Relaxed structures: CTe2

Biaxial strain was applied to CTe2 in the (001) plane. Positive strain is tensile. The atoms and the rest of the lattice relaxed, so that the only stress is the imposed one.

CTe2 (Pbcn), -2.4% biaxial strain in the (001) plane, relaxed in HSE06+D3 (VASP):
{"group": "Pbcn", "cell": {"a": 6.459, "b": 8.379, "c": 8.308}, "sites": [["C", "4c", 0, 0.3493, 0.75], ["Te", "8d", 0.2396, 0.3446, 0.8816]]}

CTe2 (Pbcn), -2.4% biaxial strain in the (001) plane, relaxed in rVV10 (our DFT code):
{"group": "Pbcn", "cell": {"a": 6.276, "b": 8.037, "c": 7.81}, "sites": [["C", "4c", 0, 0.3645, 0.75], ["Te", "8d", 0.249, 0.146, 0.3925]]}

CTe2 (Pbcn), -2.4% biaxial strain in the (001) plane, relaxed in r2SCAN+D3(BJ) (our DFT code):
{"group": "Pbcn", "cell": {"a": 6.354, "b": 8.172, "c": 7.834}, "sites": [["C", "4c", 0, 0.3623, 0.75], ["Te", "8d", 0.2456, 0.355, 0.889]]}

CTe2 (Pbcn), -1.2% biaxial strain in the (001) plane, relaxed in HSE06+D3 (VASP):
{"group": "Pbcn", "cell": {"a": 6.539, "b": 8.482, "c": 8.234}, "sites": [["C", "4c", 0, 0.3509, 0.75], ["Te", "8d", 0.2385, 0.3465, 0.8808]]}

CTe2 (Pbcn), -1.2% biaxial strain in the (001) plane, relaxed in rVV10 (our DFT code):
{"group": "Pbcn", "cell": {"a": 6.353, "b": 8.136, "c": 7.716}, "sites": [["C", "4c", 0, 0.3649, 0.75], ["Te", "8d", 0.2498, 0.3549, 0.8921]]}

CTe2 (Pbcn), -1.2% biaxial strain in the (001) plane, relaxed in r2SCAN+D3(BJ) (our DFT code):
{"group": "Pbcn", "cell": {"a": 6.432, "b": 8.272, "c": 7.76}, "sites": [["C", "4c", 0, 0.3625, 0.75], ["Te", "8d", 0.2442, 0.3556, 0.8885]]}

CTe2 (Pbcn), +1.2% biaxial strain in the (001) plane, relaxed in HSE06+D3 (VASP):
{"group": "Pbcn", "cell": {"a": 6.698, "b": 8.688, "c": 8.095}, "sites": [["C", "4c", 0, 0.3535, 0.75], ["Te", "8d", 0.236, 0.3496, 0.8791]]}

CTe2 (Pbcn), +1.2% biaxial strain in the (001) plane, relaxed in rVV10 (our DFT code):
{"group": "Pbcn", "cell": {"a": 6.507, "b": 8.333, "c": 7.553}, "sites": [["C", "4c", 0, 0.3656, 0.75], ["Te", "8d", 0.2472, 0.3566, 0.8909]]}

CTe2 (Pbcn), +1.2% biaxial strain in the (001) plane, relaxed in r2SCAN+D3(BJ) (our DFT code):
{"group": "Pbcn", "cell": {"a": 6.588, "b": 8.473, "c": 7.63}, "sites": [["C", "4c", 0, 0.3628, 0.75], ["Te", "8d", 0.2409, 0.3567, 0.8876]]}

CTe2 (Pbcn), +2.4% biaxial strain in the (001) plane, relaxed in HSE06+D3 (VASP):
{"group": "Pbcn", "cell": {"a": 6.777, "b": 8.791, "c": 8.041}, "sites": [["C", "4c", 0, 0.3539, 0.75], ["Te", "8d", 0.2343, 0.3502, 0.8786]]}

CTe2 (Pbcn), +2.4% biaxial strain in the (001) plane, relaxed in rVV10 (our DFT code):
{"group": "Pbcn", "cell": {"a": 6.585, "b": 8.432, "c": 7.482}, "sites": [["C", "4c", 0, 0.3658, 0.75], ["Te", "8d", 0.2456, 0.3573, 0.8906]]}

CTe2 (Pbcn), +2.4% biaxial strain in the (001) plane, relaxed in r2SCAN+D3(BJ) (our DFT code):
{"group": "Pbcn", "cell": {"a": 6.666, "b": 8.574, "c": 7.574}, "sites": [["C", "4c", 0, 0.3629, 0.75], ["Te", "8d", 0.2391, 0.3571, 0.8872]]}

CTe2 (Pbcn), +2.4% biaxial strain in the (001) plane, relaxed in PBEsol+D3(BJ) (VASP) (doubtful: it relaxed to a cell whose proportions differ from the given one's by over 8%):
{"group": "Pbcn", "cell": {"a": 6.214, "b": 7.055, "c": 7.172}, "sites": [["C", "4c", 0, 0.3746, 0.75], ["Te", "8d", 0.2459, 0.1472, 0.4026]]}

CTe2 (Pbcn), +2.4% biaxial strain in the (001) plane, other dimensions held, relaxed in HSE06+D3 (VASP):
{"group": "Pbcn", "cell": {"a": 6.777, "b": 8.791, "c": 8.165}, "sites": [["C", "4c", 0, 0.3532, 0.75], ["Te", "8d", 0.2342, 0.3499, 0.8769]]}

CTe2 (Pbcn), +2.4% biaxial strain in the (001) plane, other dimensions held, relaxed in rVV10 (our DFT code):
{"group": "Pbcn", "cell": {"a": 6.585, "b": 8.432, "c": 7.631}, "sites": [["C", "4c", 0, 0.363, 0.75], ["Te", "8d", 0.2444, 0.3551, 0.8894]]}

CTe2 (Pbcn), +2.4% biaxial strain in the (001) plane, other dimensions held, relaxed in r2SCAN+D3(BJ) (our DFT code):
{"group": "Pbcn", "cell": {"a": 6.666, "b": 8.574, "c": 7.692}, "sites": [["C", "4c", 0, 0.3607, 0.75], ["Te", "8d", 0.2382, 0.3552, 0.8864]]}
